Tetragonal BaMnSbBi from first principles

The starting structure is that of BaMnSb2 (I4/mmm), with half of the Sb replaced by Bi in one ordered arrangement.

The DFT code relaxed the cell in PBE, with the DFT code's soft PAW datasets, plane waves to 420 eV, Gaussian smearing of 0.02 eV. That geometry also served for the hybrid HSE06. A copy was also relaxed with the machine-learned potential PET-OMat-S.

Computing times, on virtual CPUs of a shared Intel Xeon (Granite Rapids) server
Method | k-points | One run
PBE | 6×6×6 | 3.5 min on 1 CPU
r2SCAN | 6×6×6 | 3.6 min on 2 CPUs
HSE06 | 3×3×3 | 6.3 min on 2 CPUs
PET-OMat-S | n/a | under 1 s on 1 CPU
One run is the wall time to compute the 8-atom cell from scratch, at fixed geometry with those k-points, plus any analysis of its bands, orbitals and charges, which differs between methods.

The HSE06 k-mesh misses a band edge, which was reached by a step of 0.17 eV along the PBE bands. Spin-orbit coupling is left out of the properties listed below, though the crystal holds Bi. The formation energy's elemental references include antiferromagnetic fcc Mn. Bulk BaMnSbBi was computed with one antiparallel order, which can lower its symmetry. At its relaxed geometry under PBE, the parallel order ends about 330 meV per magnetic atom higher, and no other order was tried.

Property | Method and value
Band gap (eV) | PBE gives 0.07, HSE06 gives 0.54
Formation energy (eV/atom) | PBE gives −0.521, PET-OMat-S gives −0.428
Volume per atom (Å³) | PBE gives 31.68, PET-OMat-S gives 31.98
Bulk modulus (GPa) | PBE gives 36

At 0 K, PBE finds no imaginary vibration at the zone centre, though PET-OMat-S finds it unstable, with imaginary vibration at the zone centre (down to 59i cm⁻¹).

data_BaMnSbBi
_symmetry_space_group_name_H-M 'I4/mmm'
_symmetry_Int_Tables_number 139
_cell_length_a 4.575
_cell_length_b 4.575
_cell_length_c 24.216
_cell_angle_alpha 90
_cell_angle_beta 90
_cell_angle_gamma 90
loop_
_atom_site_label
_atom_site_fract_x
_atom_site_fract_y
_atom_site_fract_z
Mn1 0 0.5 0.25
Sb1 0 0 0.3133
Ba1 0 0 0.1186
Bi1 0 0.5 0